Computed properties of Fe10SnPb (C2/m)

This crystal was derived from Fe5Sn (Cmmm) by replacing 50% of the Sn by Pb in an ordered pattern.

The geometry is from PBEsol (VASP, 450 eV cutoff) under symmetry constraints. Single-point runs followed with r2SCAN (VASP). Values from the machine-learned potential MACE-MPA-0 follow a separate relaxation.

Computing times, on virtual CPUs of a shared Intel Xeon server
Method | k-points | One run
PBEsol (VASP) | 7×6×6 | not given
r2SCAN (VASP) | 7×6×6 | not given
MACE-MPA-0 | n/a | under 1 s on 1 CPU
PBEsol+DMFT (w2dynamics) | 8×6×6 | 12 min on 16 CPUs
One run is the wall time to compute the 12-atom cell from scratch, at fixed geometry with those k-points, plus any analysis of its bands, orbitals and charges, which differs between methods. DMFT's k-points and times are for primitive cells, which can have fewer atoms, and one run covers its bands and all the iterations of its loop.

The density of states is a broadened average over interpolated bands, and can be 20% or more from the value at the Fermi level itself. The spins were started parallel, and another order may lie lower. The k-mesh alone can make changes of about 3% in the density of states, so its trend here is hardly resolved.

Property | PBEsol | MACE-MPA-0 | r2SCAN
Formation energy (eV/atom) | 0.153 | 0.174 | n/a
Spin moment per atom (μB) | 1.80 | n/a | 2.11
Volume per atom (Å³) | 12.55 | 13.42 | n/a
Bulk modulus (GPa) | n/a | 155 | n/a
Density of states within 0.4 eV of E_F (states/eV per atom) | 0.89 | n/a | 0.63

It has no band gap in PBEsol, and the states at the Fermi level are mainly Fe d. Dynamical mean-field theory (PBEsol+DMFT in w2dynamics; U = 6.6 eV and J = 0.82 eV on Fe d) describes the paramagnet at 600 K. Such results depend on U and J. The paramagnet is a bad metal, in which d electrons of Fe scatter too strongly to form quasiparticles, so it has no mass enhancement. It has unscreened d moments of up to 2.3 μB.

At 0 K, MACE-MPA-0 finds no imaginary vibration in a supercell of 24 atoms. In PBEsol it is unstable against its elements.

{"space_group": "C2/m (No. 12)", "abc_angstrom": [8.173, 8.166, 4.953], "angles": [90, 114.35, 90], "sites": [["Fe", "4e", 0.25, 0.25, 0], ["Fe", "8j", 0.0902, 0.248, 0.3607], ["Fe", "4i", 0.3368, 0, 0.3558], ["Fe", "4i", 0.1589, 0, 0.6437], ["Pb", "2b", 0, 0.5, 0], ["Sn", "2a", 0, 0, 0]]}